Relaxed structures: BaCuZnAs2

The amount of Ni in BaCuZnAs2 was varied, by putting it in place of one Zn atom in cells of 45 and 25 atoms. In each cell the atoms and the lattice relaxed.

Ni substituting for Zn in BaCuZnAs2 (I-4m2), 11.1% Ni, relaxed in PBE:
{"group": "I-4m2", "cell": {"a": 12.502, "c": 12.683}, "sites": [["As", "4e", 0, 0, 0.1339], ["As", "8i", 0, 0.3333, 0.867], ["As", "8i", 0, 0.3432, 0.1466], ["As", "16j", 0.1662, 0.167, 0.6368], ["Ba", "2b", 0, 0, 0.5], ["Ba", "8g", 0.1674, 0.1674, 0], ["Ba", "8i", 0, 0.3327, 0.4981], ["Cu", "2d", 0, 0.5, 0.75], ["Cu", "8h", 0.1681, 0.3319, 0.25], ["Cu", "8i", 0, 0.1672, 0.7514], ["Ni", "2c", 0, 0.5, 0.25], ["Zn", "8h", 0.1646, 0.3354, 0.75], ["Zn", "8i", 0, 0.1652, 0.2498]]}

Ni substituting for Zn in BaCuZnAs2 (I-4m2), 11.1% Ni, relaxed in r2SCAN:
{"group": "I-4m2", "cell": {"a": 12.309, "c": 12.93}, "sites": [["As", "4e", 0, 0, 0.1378], ["As", "8i", 0, 0.3335, 0.8637], ["As", "8i", 0, 0.343, 0.1498], ["As", "16j", 0.1663, 0.1673, 0.6392], ["Ba", "2b", 0, 0, 0.5], ["Ba", "8g", 0.1672, 0.1672, 0], ["Ba", "8i", 0, 0.3327, 0.4986], ["Cu", "2d", 0, 0.5, 0.75], ["Cu", "8h", 0.1686, 0.3314, 0.25], ["Cu", "8i", 0, 0.1676, 0.7511], ["Ni", "2c", 0, 0.5, 0.25], ["Zn", "8h", 0.1647, 0.3353, 0.75], ["Zn", "8i", 0, 0.1649, 0.251]]}

Ni substituting for Zn in BaCuZnAs2 (I-4m2), 20% Ni, relaxed in PBE (doubtful):
{"group": "I-4", "cell": {"a": 9.303, "c": 12.679}, "sites": [["As", "4e", 0, 0, 0.3625], ["As", "8g", 0.0938, 0.6879, 0.8527], ["As", "8g", 0.0963, 0.7007, 0.1317], ["Ba", "2a", 0, 0, 0], ["Ba", "8g", 0.0998, 0.701, 0.5038], ["Cu", "2c", 0, 0.5, 0.25], ["Cu", "8g", 0.1036, 0.1976, 0.751], ["Ni", "2d", 0, 0.5, 0.75], ["Zn", "8g", 0.1004, 0.2048, 0.2504]]}

Ni substituting for Zn in BaCuZnAs2 (I-4m2), 20% Ni, relaxed in r2SCAN:
{"group": "I-4", "cell": {"a": 9.179, "c": 12.864}, "sites": [["As", "4e", 0, 0, 0.3602], ["As", "8g", 0.0942, 0.6878, 0.8495], ["As", "8g", 0.0953, 0.7012, 0.1343], ["Ba", "2a", 0, 0, 0], ["Ba", "8g", 0.0995, 0.7011, 0.5037], ["Cu", "2c", 0, 0.5, 0.25], ["Cu", "8g", 0.1036, 0.1971, 0.7513], ["Ni", "2d", 0, 0.5, 0.75], ["Zn", "8g", 0.1002, 0.2051, 0.2515]]}
